Relaxed structures from a DFT study of Gd on Si's site in ZrSiO4 (I41/amd)

They can include metastable forms and reference structures, such as a clean host or a free molecule. Learned potentials proposed many of the starting structures, and made any amorphous part.

A periodic cell (GdO168Si41Zr42, atomic moments summing to 0.9 μB), relaxed in r2SCAN:
252
Lattice="-13.2452 0 5.988 -6.6226 -13.2452 0 3.3113 3.3113 14.9701" pbc="T T T"
O -4.523 -8.27 0.323
Si -3.305 -4.966 0.742
O -6.956 -12.973 0.817
O -6.651 -10.319 0.942
O -9.876 -12.818 1.793
O -3.307 -6.188 1.815
O -3.318 -3.754 1.822
Gd -6.052 -11.832 2.247
Si -6.617 -4.98 2.238
Zr -3.294 -1.652 2.232
O -5.389 -8.386 2.702
O -7.839 -8.286 2.657
O -5.389 -1.657 2.668
O -1.228 -1.685 2.666
O -12.009 -11.596 3.31
O -7.837 -4.971 3.316
O -5.399 -4.967 3.315
O -7.782 -11.598 3.506
Zr -9.823 -11.588 3.745
Si -6.634 -8.298 3.745
Zr -9.927 -4.974 3.735
Zr -3.314 -4.954 3.736
Si -6.609 -1.66 3.738
O -9.922 -9.495 4.174
O -9.928 -7.058 4.165
O -3.322 -7.051 4.164
O -9.917 -2.878 4.167
O -3.311 -2.875 4.166
O -3.299 -0.436 4.164
O -13.25 -9.506 4.808
O -13.243 -7.074 4.808
O -6.607 -7.05 4.793
O -6.616 -2.876 4.814
O -6.621 -0.443 4.81
O -0.011 -0.426 4.837
O -6.695 -9.461 4.884
Zr -13.218 -11.594 5.206
Si -9.931 -8.274 5.241
Zr -13.239 -4.997 5.234
Zr -6.622 -4.97 5.225
Si -9.929 -1.652 5.232
Si -3.303 -1.653 5.235
Zr -6.734 -11.564 5.374
O -17.813 -11.631 5.705
O -15.327 -11.603 5.678
O -11.174 -11.59 5.674
O -8.772 -11.578 5.739
O -11.151 -4.975 5.658
O -8.712 -4.961 5.666
O -4.531 -4.959 5.657
O -2.087 -4.959 5.655
O -15.337 -8.302 6.31
O -11.155 -8.276 6.311
O -8.725 -8.251 6.33
O -4.516 -8.315 6.3
O -11.147 -1.659 6.306
O -4.522 -1.652 6.31
O -2.085 -1.664 6.311
O -8.72 -1.618 6.321
Zr -13.275 -1.691 6.618
Si -16.55 -11.581 6.715
Zr -13.241 -8.287 6.728
Zr -6.626 -8.264 6.736
Si -9.936 -4.964 6.732
Si -3.31 -4.961 6.724
Zr -6.61 -1.656 6.727
Si -9.995 -11.584 6.778
O -6.623 -6.178 7.146
O -13.187 -10.369 7.151
O -6.694 -10.348 7.231
O -13.246 -6.206 7.158
O -13.224 -3.769 7.16
O -6.632 -3.737 7.154
O -6.564 0.43 7.15
O -0.095 0.419 7.227
O -16.603 -10.385 7.826
O -9.959 -10.361 7.84
O -9.938 -6.172 7.816
O -3.314 -6.182 7.793
O -9.949 -3.735 7.802
O -3.313 -3.744 7.798
O -3.333 0.437 7.838
O -10.061 0.481 7.848
Si -13.123 -11.592 8.202
Zr -16.56 -8.255 8.235
Zr -9.932 -8.269 8.237
Zr -3.302 -8.272 8.23
Si -13.244 -4.984 8.227
Si -6.63 -4.96 8.22
Zr -9.934 -1.666 8.231
Zr -3.306 -1.651 8.237
Si -0.002 1.656 8.27
O -14.457 -8.289 8.645
O -12.051 -1.424 8.637
O -12.02 -8.278 8.662
O -7.845 -8.254 8.662
O -5.396 -8.277 8.651
O -5.404 -1.654 8.653
O -1.217 -1.682 8.658
O -7.848 -1.625 8.652
O -14.337 -11.594 9.275
O -11.953 -11.587 9.317
O -14.464 -4.978 9.3
O -12.025 -4.981 9.301
O -7.851 -4.954 9.291
O -5.409 -4.965 9.284
O 1.252 1.648 9.286
O -1.201 1.657 9.357
Zr -16.3 -11.564 9.743
Si -13.244 -8.283 9.726
Si -6.618 -8.277 9.723
Zr -9.939 -4.965 9.731
Zr -3.311 -4.954 9.704
Si 0.007 -1.663 9.723
Si -13.26 -1.628 9.725
Si -6.623 -1.641 9.723
Zr -3.265 1.66 9.756
O -18.3 -11.39 10.043
O -3.304 -7.053 10.129
O -3.313 -2.863 10.138
O -9.974 -2.846 10.135
O -16.413 -9.485 10.17
O -9.92 -9.492 10.167
O -9.936 -7.051 10.158
O -9.868 -0.405 10.17
O -3.295 -0.43 10.165
O -13.239 -9.506 10.8
O -6.62 -9.501 10.791
O -13.249 -7.063 10.798
O -6.627 -7.052 10.787
O -13.198 -2.87 10.768
O -6.633 -2.863 10.789
O -6.612 -0.419 10.796
O 0.007 -0.443 10.792
Si -16.528 -8.266 11.23
Si -9.935 -8.27 11.23
Si -3.302 -8.274 11.2
Zr -13.243 -4.964 11.212
Zr -6.624 -4.961 11.208
Si -3.305 -1.656 11.226
Si -9.924 -1.636 11.228
Zr 0.025 1.649 11.231
Zr -6.538 1.659 11.244
O -11.155 -4.967 11.643
O -8.722 -4.953 11.634
O -4.535 -4.917 11.599
O -2.086 -4.925 11.602
O -15.329 -11.58 11.656
O -4.5 1.657 11.667
O -2.069 1.66 11.672
O -17.896 -11.71 12.024
O -4.546 -8.273 12.241
O -11.157 -8.277 12.296
O -8.718 -8.272 12.303
O -15.321 -8.242 12.315
O -8.702 -1.671 12.295
O -4.529 -1.653 12.291
O -2.083 -1.667 12.293
O -11.138 -1.625 12.305
Zr -13.237 -8.267 12.727
Zr -6.639 -8.272 12.706
Si -9.935 -4.971 12.715
Si -3.312 -4.929 12.666
Zr -13.235 -1.653 12.719
Zr -6.613 -1.663 12.721
Zr 0.005 -1.669 12.714
Si -3.281 1.652 12.744
Si -9.858 1.642 12.798
O -13.217 -10.371 13.142
O -6.604 -10.381 13.141
O -13.233 -6.181 13.133
O -6.646 -6.172 13.113
O -13.236 -3.744 13.128
O -6.628 -3.743 13.13
O -6.6 0.441 13.139
O -0.019 0.422 13.123
O -3.324 -6.172 13.675
O -16.455 -10.366 13.828
O -9.924 -10.369 13.802
O -9.933 -6.192 13.784
O -9.934 -3.755 13.788
O -3.307 -3.733 13.763
O -9.801 0.419 13.848
O -3.295 0.427 13.802
Zr -3.386 -8.275 14.137
Zr -9.931 -8.283 14.226
Si -13.237 -4.961 14.205
Si -6.635 -4.966 14.201
Zr -9.92 -1.68 14.229
Zr -3.301 -1.668 14.228
Si -0.015 1.634 14.202
Si -6.591 1.657 14.219
O -14.455 -8.273 14.644
O -12.021 -8.278 14.64
O -5.465 -8.218 14.554
O -12.019 -1.658 14.637
O -7.828 -1.672 14.642
O -5.395 -1.66 14.637
O -1.208 -1.658 14.636
O -7.86 -8.284 14.662
O -14.46 -4.965 15.269
O -12.022 -4.967 15.282
O -7.848 -4.977 15.28
O -5.416 -4.955 15.266
O 1.199 1.551 15.261
O -7.801 1.661 15.292
O -5.375 1.652 15.289
O -1.227 1.663 15.281
Si -13.237 -8.28 15.714
Si -6.61 -8.274 15.707
Zr -9.929 -4.984 15.712
Zr -3.324 -5.024 15.654
Si -6.609 -1.668 15.715
Zr -9.896 1.636 15.724
Zr -3.296 1.65 15.724
O -16.541 -9.505 16.136
O -9.938 -9.504 16.143
O -9.937 -7.067 16.138
O -9.929 -2.899 16.136
O -3.294 -2.883 16.139
O -9.931 -0.469 16.138
O -3.305 -0.44 16.145
O -13.235 -9.5 16.785
O -13.236 -7.061 16.786
O -6.583 -7.062 16.787
O -13.232 -2.883 16.783
O -6.612 -2.885 16.787
O -6.605 -0.447 16.786
Si -9.918 -8.285 17.216
Zr -13.241 -4.969 17.201
Zr -6.606 -4.979 17.208
Si -9.929 -1.683 17.213
Zr -6.595 1.642 17.202
O -11.151 -4.979 17.632
O -8.708 -4.98 17.634
O -11.136 1.59 17.593
O -8.684 1.567 17.581
O -4.516 1.648 17.638
O -15.325 -8.263 18.255
O -11.152 -8.282 18.282
O -11.149 -1.684 18.283
O -8.706 -1.683 18.281
Si -9.905 1.595 18.644
Zr -13.25 -8.288 18.696
Si -9.929 -4.981 18.701
O -13.259 -6.205 19.138
O -13.237 -3.762 19.127
O -6.624 2.873 19.122
O -9.875 2.847 19.624
O -9.924 0.392 19.737
Si -13.244 -4.978 20.204
O -12.018 -1.663 20.631

A periodic cell (GdO168Si41Zr42, charge +2, atomic moments summing to 0.8 μB), relaxed in r2SCAN:
252
Lattice="-13.2452 0 5.988 -6.6226 -13.2452 0 3.3113 3.3113 14.9701" pbc="T T T"
O -4.559 -8.339 0.325
Si -3.316 -4.963 0.739
O -10.015 -12.809 1.824
O -3.327 -6.194 1.806
O -3.316 -3.755 1.822
O -7.308 -12.406 2.025
Si -6.622 -4.931 2.238
Zr -3.331 -1.665 2.247
Gd -5.678 -10.619 2.283
O -5.439 -8.329 2.605
O -7.869 -8.199 2.62
O -1.21 -1.707 2.665
O -5.409 -1.641 2.679
O -7.775 -11.838 3.144
O -12.051 -11.581 3.333
O -7.835 -4.967 3.318
O -5.404 -4.978 3.312
Zr -10.004 -11.603 3.71
Si -6.673 -8.251 3.704
Zr -3.315 -4.965 3.742
Zr -9.933 -4.965 3.75
Si -6.628 -1.646 3.751
O -9.91 -9.51 4.125
O -9.938 -7.066 4.16
O -3.328 -7.087 4.15
O -9.943 -2.856 4.184
O -3.318 -2.881 4.161
O -3.297 -0.445 4.153
O -6.578 -9.667 4.519
O -13.259 -9.517 4.813
O -13.245 -7.084 4.816
O -6.609 -7.114 4.831
O -6.617 -2.874 4.812
O -6.634 -0.426 4.825
O -0.095 -0.503 4.881
Si -9.913 -8.299 5.214
Zr -13.243 -4.998 5.223
Zr -6.625 -4.962 5.228
Si -3.304 -1.661 5.235
Zr -6.457 -11.702 5.31
Zr -13.257 -11.599 5.263
Si -9.946 -1.643 5.264
O -8.663 -11.592 5.539
O -15.465 -11.573 5.644
O -11.132 -11.59 5.648
O -4.534 -4.978 5.646
O -2.094 -4.973 5.642
O -11.158 -4.974 5.668
O -8.714 -4.974 5.655
O -18.067 -11.632 6.119
O -15.356 -8.318 6.317
O -11.131 -8.313 6.291
O -8.673 -8.315 6.267
O -4.545 -8.313 6.314
O -8.715 -1.667 6.321
O -2.089 -1.694 6.312
O -4.531 -1.64 6.298
O -11.159 -1.648 6.353
Si -9.853 -11.59 6.668
Zr -13.225 -8.303 6.716
Si -9.932 -4.982 6.732
Si -3.312 -4.967 6.716
Zr -6.618 -1.663 6.737
Si -16.577 -11.668 6.803
Zr -6.609 -8.271 6.772
Zr -13.248 -1.796 6.78
O -6.578 -10.367 7.144
O -13.25 -6.225 7.148
O -6.631 -6.194 7.148
O -6.626 -3.757 7.136
O -13.259 -10.388 7.152
O -13.238 -3.798 7.16
O -6.636 0.441 7.155
O 0.065 0.429 7.199
O -9.853 -10.376 7.755
O -9.92 -6.215 7.786
O -3.311 -6.186 7.785
O -9.94 -3.767 7.809
O -3.317 -3.741 7.782
O -3.224 0.442 7.752
O -16.639 -10.419 7.886
O -9.809 0.387 7.877
Si -13.203 -11.597 8.242
Si -6.556 -11.571 8.249
Zr -9.919 -8.298 8.21
Zr -3.29 -8.264 8.249
Zr -16.493 -8.232 8.231
Si -13.248 -5.028 8.236
Si -6.632 -4.968 8.216
Zr -3.298 -1.637 8.211
Zr -9.901 -1.688 8.264
O -12.016 -8.31 8.635
O -7.823 -8.281 8.645
O -7.816 -1.684 8.649
O -5.389 -1.627 8.643
O -14.451 -8.307 8.654
O -5.388 -8.267 8.669
O -1.199 -1.658 8.657
O -12.039 -1.598 8.657
O -14.391 -11.584 9.344
O -11.957 -11.593 9.273
O -14.475 -5.004 9.289
O -12.025 -5.011 9.291
O -7.849 -4.965 9.29
O -5.409 -4.968 9.272
O -1.162 1.674 9.304
O 1.278 1.69 9.332
O -18.42 -12.036 9.691
Zr -9.872 -11.583 9.689
Si -13.221 -8.304 9.724
Si -6.614 -8.27 9.735
Zr -9.936 -5 9.724
Zr -3.316 -4.923 9.673
Si -13.248 -1.674 9.749
Si -6.6 -1.645 9.726
Si 0.017 -1.646 9.735
Zr -16.41 -11.709 9.939
O -9.92 -9.504 10.127
O -9.937 -7.077 10.132
O -3.312 -2.83 10.12
O -3.289 -0.403 10.123
O -16.603 -9.531 10.153
O -3.269 -7.01 10.156
O -9.952 -2.923 10.168
O -9.782 -0.519 10.215
O -13.223 -9.516 10.801
O -6.616 -9.486 10.81
O -13.242 -7.079 10.784
O -6.635 -7.047 10.795
O -13.209 -2.917 10.784
O -6.609 -2.864 10.79
O -6.61 -0.427 10.804
O 0.031 -0.425 10.806
Si -16.574 -8.308 11.225
Si -9.941 -8.29 11.209
Si -3.283 -8.222 11.231
Zr -13.239 -4.992 11.218
Zr -6.635 -4.952 11.198
Si -3.302 -1.616 11.202
Zr -6.53 1.651 11.248
Zr 0.032 1.662 11.246
Si -9.902 -1.733 11.271
O -11.158 -4.988 11.643
O -8.722 -4.981 11.643
O -4.543 -4.863 11.571
O -2.08 -4.833 11.561
O -4.482 1.676 11.642
O -2.054 1.67 11.64
O 2.114 1.745 11.736
O -15.238 -11.607 11.751
O -17.669 -11.556 11.855
O -15.345 -8.299 12.286
O -11.159 -8.29 12.281
O -8.725 -8.276 12.284
O -4.536 -8.212 12.271
O -11.14 -1.653 12.314
O -8.696 -1.719 12.349
O -4.52 -1.602 12.279
O -2.082 -1.611 12.276
Si -3.307 -4.829 12.6
Zr -13.245 -8.29 12.712
Zr -6.66 -8.282 12.708
Si -9.941 -4.971 12.718
Zr -13.239 -1.693 12.746
Zr 0.001 -1.658 12.726
Zr -6.61 -1.648 12.727
Si -3.267 1.692 12.714
Si -9.808 1.663 12.863
O -6.648 -10.375 13.15
O -13.239 -6.202 13.131
O -6.61 -6.181 13.14
O -13.234 -3.766 13.132
O -6.676 -3.735 13.105
O -13.213 -10.371 13.173
O -6.581 0.438 13.176
O 0.031 0.431 13.163
O -3.273 -6.07 13.607
O -3.326 -3.646 13.714
O -9.906 -10.344 13.794
O -9.946 -6.188 13.792
O -9.946 -3.754 13.797
O -3.287 0.478 13.792
O -16.43 -10.353 13.904
O -9.829 0.43 13.898
Zr -3.431 -8.086 14.139
Zr -9.941 -8.263 14.21
Si -13.241 -4.984 14.204
Si -6.685 -4.941 14.182
Zr -3.307 -1.567 14.202
Si 0.01 1.656 14.228
Zr -9.915 -1.658 14.255
Si -6.596 1.657 14.25
O -5.455 -8.402 14.59
O -14.453 -8.268 14.637
O -12.018 -8.276 14.635
O -7.866 -8.243 14.641
O -5.39 -1.647 14.65
O -1.219 -1.643 14.635
O -12.006 -1.663 14.657
O -7.827 -1.647 14.666
O -5.469 -4.826 15.238
O -14.463 -4.969 15.262
O -12.031 -4.971 15.288
O -7.878 -4.978 15.28
O -1.21 1.647 15.301
O -5.376 1.665 15.317
O 1.226 1.664 15.318
O -7.802 1.656 15.35
Zr -3.417 -4.824 15.528
Si -13.234 -8.274 15.702
Si -6.639 -8.293 15.701
Zr -9.953 -4.964 15.713
Si -6.608 -1.641 15.729
Zr -3.303 1.689 15.724
O -3.752 -6.862 15.762
Zr -9.892 1.68 15.811
O -9.939 -9.484 16.149
O -3.303 -2.816 16.112
O -16.522 -9.454 16.179
O -9.949 -7.047 16.15
O -9.927 -2.871 16.154
O -9.929 -0.416 16.204
O -3.31 -0.389 16.153
O -13.229 -9.483 16.794
O -13.236 -7.055 16.777
O -6.579 -7.068 16.77
O -13.229 -2.865 16.798
O -6.633 -2.857 16.806
O -6.606 -0.426 16.812
Si -9.947 -8.266 17.212
Zr -13.248 -4.949 17.192
Zr -6.645 -4.949 17.189
Si -9.931 -1.658 17.235
Zr -6.614 1.657 17.245
O -11.168 -4.974 17.645
O -8.722 -4.982 17.639
O -8.706 1.743 17.731
O -4.541 1.684 17.663
O -11.158 -8.274 18.297
O -15.327 -8.239 18.335
O -11.147 -1.675 18.311
O -8.714 -1.666 18.311
Zr -13.218 -8.275 18.648
Si -9.943 -4.985 18.706
Si -9.925 1.749 18.818
O -13.301 -6.217 19.132
O -13.26 -3.765 19.149
O -6.655 2.916 19.186
O -9.926 0.459 19.824
O -9.945 2.926 19.978
Si -13.272 -4.998 20.207
O -12.02 -1.665 20.641

A periodic cell (GdO64Si15Zr16, charge -1), relaxed in r2SCAN:
96
Lattice="6.6226 -6.6226 5.988 6.6226 6.6226 5.988 -6.6226 -6.6226 5.988" pbc="T T T"
O -1.222 -1.57 2.647
O 1.196 -1.551 2.631
Si -0.008 -1.641 3.715
Zr 3.328 1.675 3.852
O 3.278 -2.865 4.158
O 3.33 -0.434 4.16
O 0.02 -0.373 4.734
O -0.002 -2.858 4.777
Zr -0.005 -4.977 5.234
Si 3.311 -1.649 5.229
O 4.503 -4.954 5.618
O -4.528 -4.948 5.628
O -2.098 -5.002 5.694
O 2.081 -4.988 5.686
O 4.562 1.645 5.704
O 2.108 1.587 5.866
O 4.525 -1.667 6.298
O 2.087 -1.625 6.282
O 6.595 -6.47 6.601
Zr 6.607 4.838 6.572
Si -3.343 -4.959 6.74
Si 3.325 -4.966 6.737
Zr 6.617 -1.792 6.7
Zr -0.002 -1.667 6.684
Si 3.374 1.632 6.819
O 6.608 -3.776 6.951
O -0.003 -6.186 7.136
O -0.001 -3.769 7.111
O 6.621 0.367 7.183
O 6.618 2.807 7.176
O -3.495 -6.17 7.817
O 3.413 -6.188 7.8
O -3.317 -3.739 7.795
O 3.32 -3.749 7.798
O 3.417 0.412 7.876
O 3.391 2.874 7.857
Zr -3.33 -8.273 8.227
Zr 3.309 -8.275 8.226
Si 0.001 -4.969 8.213
Zr 3.322 -1.685 8.227
Si 6.616 1.586 8.242
Gd 6.717 -5.402 8.315
O -1.232 -1.81 8.538
O -1.237 -8.234 8.629
O 1.217 -8.237 8.623
O 1.229 -1.811 8.552
O 5.397 -1.719 8.664
O 7.844 -1.731 8.683
O -1.218 -4.995 9.275
O 1.216 -4.991 9.279
O 5.409 1.641 9.332
O 7.827 1.637 9.327
O 5.265 -4.812 9.633
Si -0.007 -1.765 9.593
Si -0.007 -8.265 9.687
O 8.021 -4.646 9.699
Si 6.613 -1.676 9.732
Zr 3.313 -4.956 9.814
Zr 3.318 1.647 9.756
Zr 9.912 1.651 9.752
O 3.321 -9.493 10.15
O 3.267 -7.059 10.151
O 3.282 -2.869 10.16
O 10.015 -2.859 10.161
O 3.283 -0.443 10.162
O 9.939 -0.437 10.157
O -0.018 -0.446 10.436
O -0.003 -9.509 10.693
O -0.011 -2.943 10.727
O -0.004 -7.077 10.788
O 6.618 -0.421 10.773
O 6.57 -2.809 10.896
Zr -0.016 -11.633 11.117
Si 3.297 -8.274 11.218
Zr 0.002 -5.042 11.22
Si 3.299 -1.658 11.225
Si 9.935 -1.653 11.223
Zr 6.621 -4.885 11.344
O 2.059 -4.975 11.681
O 4.507 -4.974 11.825
O 2.089 -8.293 12.296
O 4.533 -8.244 12.256
O 2.082 -1.729 12.279
O 11.138 -1.71 12.293
O 4.504 -1.616 12.313
O 8.712 -1.65 12.29
Zr 6.612 -1.627 12.716
Si 3.247 -4.975 12.793
O 6.606 -6.216 13.173
O 6.621 -3.725 13.192
O 3.223 -6.203 13.845
O 3.215 -3.742 13.843
Zr 3.297 -8.302 14.215
Si 6.617 -4.982 14.219
O 7.867 -4.954 15.242
O 5.365 -4.94 15.241

A periodic cell (GdO64Si15Zr16, charge +2, atomic moments summing to 0.8 μB), relaxed in r2SCAN:
96
Lattice="6.6226 -6.6226 5.988 6.6226 6.6226 5.988 -6.6226 -6.6226 5.988" pbc="T T T"
O 1.221 -1.627 2.638
O -1.217 -1.595 2.686
Si 0.023 -1.632 3.739
Zr 3.185 1.636 3.72
O 3.352 -2.902 4.149
O 3.299 -0.453 4.169
O 0.036 -2.882 4.778
O 0.049 -0.451 4.865
Zr 0.004 -4.963 5.2
Si 3.338 -1.683 5.229
O -4.49 -5.08 5.616
O -2.084 -4.973 5.662
O 2.12 -4.973 5.659
O 4.634 -4.988 5.737
O 2.216 1.625 5.745
O 4.577 1.652 5.666
O 2.131 -1.72 6.326
O 4.559 -1.673 6.302
Zr 6.686 -1.625 6.608
Si -3.321 -4.992 6.728
Si 3.336 -5.007 6.691
Zr 0.014 -1.679 6.724
Zr 6.642 4.926 6.707
Si 3.437 1.631 6.793
O 6.908 -3.621 6.864
O -0.074 -6.186 7.093
O 6.523 -6.183 7.105
O -0.077 -3.753 7.106
O 6.62 0.437 7.152
O 6.652 2.866 7.156
O -3.353 -6.205 7.798
O 3.39 -6.183 7.82
O -3.378 -3.759 7.775
O 3.46 -3.823 7.833
O 3.418 0.403 7.836
O 3.394 2.852 7.839
Si -0.221 -4.973 8.149
Zr -3.307 -8.274 8.21
Zr 3.327 -8.331 8.219
Zr 3.311 -1.657 8.224
Si 6.662 1.645 8.229
Gd 5.913 -4.465 8.411
O -1.219 -8.216 8.583
O 1.235 -8.182 8.583
O 5.457 -1.977 8.647
O -1.207 -1.672 8.636
O 1.238 -1.715 8.644
O 7.876 -1.614 8.635
O 1.004 -4.954 9.223
O -1.37 -4.969 9.264
O 7.889 1.636 9.288
O 5.447 1.652 9.307
O 7.725 -5.007 9.463
Si 0.007 -8.213 9.638
Zr 2.902 -5.033 9.616
Si 0.009 -1.659 9.714
Si 6.678 -1.684 9.715
Zr 9.97 1.639 9.707
Zr 3.369 1.625 9.759
O 3.323 -9.506 10.145
O 3.245 -7.056 10.124
O 3.207 -2.954 10.134
O 9.923 -2.891 10.139
O 3.383 -0.508 10.115
O 9.985 -0.433 10.152
O 4.904 -4.992 10.411
O 0.014 -9.457 10.645
O 0.013 -7.01 10.737
O 0.001 -2.891 10.786
O 6.69 -2.924 10.781
O 6.596 -0.454 10.758
O 0.021 -0.441 10.781
Zr 0.097 -11.533 11.175
Si 3.336 -8.273 11.2
Zr -0.09 -4.955 11.222
Si 3.305 -1.722 11.196
Si 9.958 -1.668 11.207
Zr 6.881 -5.019 11.402
O 2.113 -5.002 11.6
O 4.716 -5.052 11.86
O 4.56 -8.262 12.265
O 2.132 -8.22 12.272
O 4.534 -1.751 12.254
O 2.094 -1.657 12.277
O 11.173 -1.678 12.294
O 8.739 -1.648 12.28
Si 3.242 -4.987 12.739
Zr 6.626 -1.654 12.678
O 6.749 -6.215 13.228
O 6.724 -3.739 13.194
O 3.329 -6.196 13.785
O 3.296 -3.756 13.761
Zr 3.327 -8.31 14.198
Si 6.681 -4.963 14.257
O 5.43 -4.96 15.28
O 7.913 -4.96 15.301

A periodic cell (GdO64Si15Zr16, charge +3), relaxed in HSE06:
96
Lattice="6.6226 -6.6226 5.988 6.6226 6.6226 5.988 -6.6226 -6.6226 5.988" pbc="T T T"
O -1.2 -1.583 2.612
O 1.198 -1.601 2.634
O 1.424 1.289 3.606
Si -0.01 -1.633 3.73
Zr 3.458 1.501 3.914
O 3.285 -2.952 4.156
O 3.387 -0.541 4.184
O -0.018 -2.882 4.772
O -0.072 -0.471 4.856
Zr -0.004 -4.952 5.247
Si 3.283 -1.749 5.241
O 4.436 -5.156 5.52
O -2.218 -4.994 5.607
O 2.04 -5.004 5.64
O 4.638 1.617 5.716
O 2.201 1.636 5.793
O -4.833 -4.99 6.123
O 2.071 -1.696 6.316
O 4.5 -1.684 6.313
Si 3.28 -5.025 6.686
Zr -0.007 -1.656 6.726
Zr 6.514 -1.416 6.655
Si -3.318 -5.07 6.773
Si 3.429 1.635 6.803
Zr 6.625 4.839 6.757
O 5.933 -3.999 6.987
O -0.04 -3.743 7.135
O 6.673 0.507 7.116
O -0.027 -6.177 7.155
O 6.659 2.88 7.152
O 3.288 -3.787 7.746
O -3.184 -6.26 7.844
O 3.287 -6.213 7.8
O 5.811 -5.221 7.849
O -3.304 -3.812 7.848
O 3.405 0.413 7.859
O 3.438 2.86 7.853
Zr -3.294 -8.332 8.222
Zr 3.299 -8.29 8.232
Si 0.009 -4.953 8.212
Gd 7.718 -3.878 8.227
Zr 3.275 -1.698 8.239
Si 6.653 1.678 8.24
O -1.204 -8.32 8.635
O 5.401 -1.589 8.609
O 7.796 -1.62 8.593
O 1.217 -8.286 8.656
O -1.191 -1.595 8.697
O 1.215 -1.602 8.68
O 5.421 -4.882 9.108
O -1.156 -4.934 9.334
O 1.237 -4.944 9.276
O 5.441 1.641 9.303
O 7.856 1.633 9.294
Si -0.003 -8.273 9.714
Zr 3.285 -4.994 9.676
Si 6.58 -1.595 9.721
Zr 3.375 1.631 9.681
Zr 9.907 1.61 9.673
Si 0.027 -1.591 9.776
O 3.313 -2.879 10.106
O 9.864 -2.922 10.12
O 9.895 -0.495 10.102
O 3.276 -9.545 10.168
O 3.284 -7.102 10.161
O 3.263 -0.431 10.185
O 6.721 -2.964 10.575
O -0.03 -9.448 10.85
O -0.011 -7.021 10.766
O 0.029 -2.844 10.812
O 6.598 -0.449 10.835
O 0.006 -0.41 10.931
Zr -0.122 -11.543 11.049
Si 3.269 -8.327 11.238
Zr 6.779 -5.04 11.237
Zr 0.088 -4.913 11.171
Si 3.31 -1.682 11.218
Si 9.912 -1.706 11.207
O 4.599 -4.972 11.528
O 2.148 -4.967 11.608
O 2.04 -8.386 12.327
O 4.497 -8.312 12.32
O 2.1 -1.681 12.313
O 4.554 -1.723 12.263
O 8.711 -1.684 12.303
O 11.154 -1.689 12.267
Si 3.407 -4.967 12.644
Zr 6.626 -1.648 12.739
O 6.688 -6.185 13.139
O 6.698 -3.743 13.087
O 3.365 -6.191 13.73
O 3.359 -3.778 13.75
Zr 3.423 -8.209 14.219
Si 6.691 -4.942 14.171
O 5.436 -4.944 15.214
O 7.864 -4.934 15.318

A periodic cell (GdO64Si15Zr16, charge +2, net moment 1 μB), relaxed in HSE06:
96
Lattice="6.6226 -6.6226 5.988 6.6226 6.6226 5.988 -6.6226 -6.6226 5.988" pbc="T T T"
O 1.188 -1.599 2.649
O -1.216 -1.69 2.65
O 1.429 1.225 3.694
Si -0.015 -1.667 3.751
Zr 3.436 1.527 3.924
O 3.28 -2.936 4.151
O 3.374 -0.53 4.166
O 0.006 -2.912 4.79
O -0.1 -0.507 4.885
Zr 0.009 -4.959 5.238
Si 3.252 -1.727 5.233
O 4.476 -5.097 5.578
O -2.211 -4.964 5.628
O 2.066 -4.974 5.655
O 4.631 1.623 5.725
O 2.2 1.671 5.833
O -4.807 -5.012 6.082
O 2.045 -1.699 6.318
O 4.454 -1.608 6.296
Zr 6.507 -1.545 6.531
Si 3.305 -5.001 6.708
O 6.198 -3.572 6.747
Si -3.33 -5.048 6.782
Zr -0.02 -1.657 6.767
Si 3.438 1.647 6.825
Zr 6.612 4.857 6.766
O -0.031 -6.153 7.124
O -0.032 -3.731 7.146
O 6.669 0.464 7.117
O 6.664 2.866 7.164
O -3.202 -6.247 7.843
O 3.258 -6.202 7.804
O 3.355 -3.782 7.787
O -3.39 -3.808 7.874
O 3.395 0.427 7.879
O 3.455 2.871 7.871
O 5.913 -5.767 8.047
Zr -3.304 -8.318 8.215
Zr 3.306 -8.284 8.221
Si -0.001 -4.947 8.21
Gd 7.573 -3.992 8.247
Zr 3.283 -1.675 8.237
Si 6.658 1.63 8.232
O -1.213 -8.22 8.553
O 1.226 -8.152 8.558
O 7.801 -1.707 8.586
O 5.366 -1.591 8.617
O -1.208 -1.584 8.711
O 1.203 -1.592 8.704
O 5.46 -5.22 9.136
O -1.17 -4.925 9.325
O 1.23 -4.943 9.276
O 5.449 1.621 9.314
O 7.865 1.615 9.298
Si 0.006 -8.158 9.6
Zr 3.264 -4.998 9.691
Si 6.57 -1.631 9.683
Zr 3.362 1.64 9.701
Zr 9.932 1.62 9.687
Si 0.007 -1.552 9.805
O 3.297 -2.883 10.111
O 9.913 -2.915 10.137
O 9.894 -0.479 10.112
O 3.258 -9.532 10.161
O 3.308 -7.096 10.151
O 3.256 -0.429 10.191
O 6.663 -3.033 10.512
O 0.035 -9.39 10.603
O -0.024 -6.975 10.713
O 0.014 -2.828 10.83
O 6.625 -0.49 10.812
O -0.011 -0.385 10.967
Zr -0.102 -11.402 11.117
Si 3.282 -8.317 11.233
Zr 0.072 -4.917 11.203
Si 3.295 -1.683 11.215
Si 9.925 -1.694 11.206
Zr 6.787 -5.068 11.282
O 4.589 -4.976 11.535
O 2.144 -4.97 11.614
O 4.546 -1.722 12.241
O 2.059 -8.331 12.3
O 4.5 -8.339 12.329
O 2.095 -1.684 12.323
O 8.709 -1.707 12.273
O 11.146 -1.665 12.291
Si 3.403 -4.972 12.656
Zr 6.625 -1.638 12.695
O 6.689 -3.723 13.107
O 6.683 -6.17 13.17
O 3.37 -6.192 13.742
O 3.355 -3.775 13.753
Zr 3.371 -8.234 14.216
Si 6.687 -4.92 14.205
O 5.43 -4.918 15.237
O 7.88 -4.92 15.318
